Relaxed structures: Rh3NiGa2

In Rh3NiGa2, one Ga atom in 8 was replaced by Ge, Sn or Pb. All runs used one cell of 24 atoms, in which the atoms and the lattice relaxed.

Rh3NiGa2 (P4/mmm), spin-polarized, relaxed in PBEsol:
{"group": "P4/mmm", "cell": {"a": 2.985, "c": 8.753}, "sites": [["Ga", "2g", 0, 0, 0.3251], ["Ni", "1a", 0, 0, 0], ["Rh", "1d", 0.5, 0.5, 0.5], ["Rh", "2h", 0.5, 0.5, 0.1628]]}

Rh3NiGa2 (P4/mmm), spin-polarized, relaxed in HSE06 (doubtful):
{"group": "P4/mmm", "cell": {"a": 2.981, "c": 8.903}, "sites": [["Ga", "2g", 0, 0, 0.327], ["Ni", "1a", 0, 0, 0], ["Rh", "1d", 0.5, 0.5, 0.5], ["Rh", "2h", 0.5, 0.5, 0.1666]]}

Rh3NiGa2 (P4/mmm), spin-polarized, relaxed in HSE12 (doubtful):
{"group": "P4/mmm", "cell": {"a": 2.977, "c": 8.907}, "sites": [["Ga", "2g", 0, 0, 0.3271], ["Ni", "1a", 0, 0, 0], ["Rh", "1d", 0.5, 0.5, 0.5], ["Rh", "2h", 0.5, 0.5, 0.168]]}

Ge substituting for Ga in Rh3NiGa2 (P4/mmm), 1 in 8, spin-polarized, relaxed in PBEsol:
{"group": "I4mm", "cell": {"a": 5.985, "c": 17.445}, "sites": [["Ga", "2a", 0, 0, 0.3386], ["Ga", "2a", 0, 0, 0.6603], ["Ga", "2a", 0, 0, 0.8383], ["Ga", "4b", 0, 0.5, 0.1622], ["Ga", "4b", 0, 0.5, 0.338], ["Ge", "2a", 0, 0, 0.1629], ["Ni", "2a", 0, 0, 0.5021], ["Ni", "2a", 0, 0, 0.9966], ["Ni", "4b", 0, 0.5, 0.4997], ["Rh", "8c", 0.245, 0.245, 0.082], ["Rh", "8c", 0.2486, 0.2486, 0.4188], ["Rh", "8c", 0.2488, 0.2488, 0.2495]]}

Ge substituting for Ga in Rh3NiGa2 (P4/mmm), 1 in 8, spin-polarized, relaxed in HSE06:
{"group": "I4mm", "cell": {"a": 5.967, "c": 17.889}, "sites": [["Ga", "2a", 0, 0, 0.3387], ["Ga", "2a", 0, 0, 0.6628], ["Ga", "2a", 0, 0, 0.8364], ["Ga", "4b", 0, 0.5, 0.1637], ["Ga", "4b", 0, 0.5, 0.337], ["Ge", "2a", 0, 0, 0.1626], ["Ni", "2a", 0, 0, 0.5004], ["Ni", "2a", 0, 0, 0.9986], ["Ni", "4b", 0, 0.5, 0.4998], ["Rh", "8c", 0.2471, 0.2471, 0.0862], ["Rh", "8c", 0.2476, 0.2476, 0.2492], ["Rh", "8c", 0.2496, 0.2496, 0.9144]]}

Sn substituting for Ga in Rh3NiGa2 (P4/mmm), 1 in 8, spin-polarized, relaxed in PBEsol:
{"group": "I4mm", "cell": {"a": 6.044, "c": 17.425}, "sites": [["Ga", "2a", 0, 0, 0.3419], ["Ga", "2a", 0, 0, 0.6663], ["Ga", "2a", 0, 0, 0.8376], ["Ga", "4b", 0, 0.5, 0.1611], ["Ga", "4b", 0, 0.5, 0.3391], ["Ni", "2a", 0, 0, 0.0036], ["Ni", "2a", 0, 0, 0.4925], ["Ni", "4b", 0, 0.5, 0.4996], ["Rh", "8c", 0.2375, 0.2375, 0.5793], ["Rh", "8c", 0.2448, 0.2448, 0.9192], ["Rh", "8c", 0.2489, 0.2489, 0.7515], ["Sn", "2a", 0, 0, 0.1587]]}

Sn substituting for Ga in Rh3NiGa2 (P4/mmm), 1 in 8, spin-polarized, relaxed in HSE12 (doubtful):
{"group": "I4mm", "cell": {"a": 6.005, "c": 17.909}, "sites": [["Ga", "2a", 0, 0, 0.3399], ["Ga", "2a", 0, 0, 0.6635], ["Ga", "2a", 0, 0, 0.838], ["Ga", "4b", 0, 0.5, 0.1631], ["Ga", "4b", 0, 0.5, 0.3371], ["Ni", "2a", 0, 0, 0.4977], ["Ni", "2a", 0, 0, 0.9992], ["Ni", "4b", 0, 0.5, 0.4991], ["Rh", "8c", 0.2462, 0.2462, 0.5837], ["Rh", "8c", 0.247, 0.247, 0.7512], ["Rh", "8c", 0.2481, 0.2481, 0.9149], ["Sn", "2a", 0, 0, 0.164]]}

Pb substituting for Ga in Rh3NiGa2 (P4/mmm), 1 in 8, spin-polarized, relaxed in PBEsol:
{"group": "I4mm", "cell": {"a": 6.073, "c": 17.426}, "sites": [["Ga", "2a", 0, 0, 0.3425], ["Ga", "2a", 0, 0, 0.6672], ["Ga", "2a", 0, 0, 0.8383], ["Ga", "4b", 0, 0.5, 0.1607], ["Ga", "4b", 0, 0.5, 0.3395], ["Ni", "2a", 0, 0, 0.0029], ["Ni", "2a", 0, 0, 0.4912], ["Ni", "4b", 0, 0.5, 0.4998], ["Pb", "2a", 0, 0, 0.1581], ["Rh", "8c", 0.2333, 0.2333, 0.5782], ["Rh", "8c", 0.2446, 0.2446, 0.9193], ["Rh", "8c", 0.2466, 0.2466, 0.7524]]}
